Monoclinic MoIrCo from first principles

MoIrCo was derived from MoIrNi (P21/m) by replacing Ni by Co.

We optimised the atoms and lattice with plane-wave r2SCAN in our DFT code, keeping the symmetry. We then ran LDA (VASP) on the result. For comparison we relaxed it with PBEsol (our DFT code) and the machine-learned potential MACE-MPA-0.

Computing times, on virtual CPUs of a shared AMD EPYC server
Method | k-points | One run
r2SCAN (our DFT code) | 10×9×10 | 1.8 min on 1 CPU
PBEsol (our DFT code) | 10×9×10 | 73 s on 1 CPU
LDA (VASP) | 10×9×10 | not given
r2SCAN+rVV10 (our DFT code) | 10×9×10 | 67 s on 1 CPU
MACE-MPA-0 | n/a | under 1 s on 1 CPU
One run is the wall time to compute the 6-atom cell from scratch, at fixed geometry with those k-points, plus any analysis of its bands, orbitals and charges, which differs between methods.

The properties listed below are for a state with no moment on Co. The density of states is a broadened average over interpolated bands, and can be 20% or more from the value at the Fermi level itself.

data_MoIrCo
_symmetry_space_group_name_H-M 'P21/m'
_symmetry_Int_Tables_number 11
_cell_length_a 4.614
_cell_length_b 4.23
_cell_length_c 4.667
_cell_angle_alpha 90
_cell_angle_beta 119.26
_cell_angle_gamma 90
loop_
_atom_site_label
_atom_site_fract_x
_atom_site_fract_y
_atom_site_fract_z
Co1 0.1581 0.25 0.5103
Mo1 0.1741 0.75 0.1834
Ir1 0.518 0.25 0.1796

At 0 K, PBEsol finds no imaginary vibration at the zone centre.

Property | Method and value
Formation energy (eV/atom) | r2SCAN gives −0.072, PBEsol gives −0.182, MACE-MPA-0 gives −0.147
Volume per atom (Å³) | r2SCAN gives 13.24, PBEsol gives 13.08, MACE-MPA-0 gives 13.49
Bulk modulus (GPa) | r2SCAN gives 312, PBEsol gives 319, MACE-MPA-0 gives 278
Density of states at E_F (states/eV per atom) | r2SCAN gives 0.83, PBEsol gives 0.89, LDA gives 0.90
Shear modulus (GPa) | r2SCAN gives 147, PBEsol gives 153, MACE-MPA-0 gives 144
Debye temperature from elasticity (K) | r2SCAN gives 448, PBEsol gives 455, MACE-MPA-0 gives 442
Highest phonon at Γ (cm⁻¹) | PBEsol gives 272, MACE-MPA-0 gives 209

It has no band gap in r2SCAN, and the states at the Fermi level are mainly Co d and Ir d.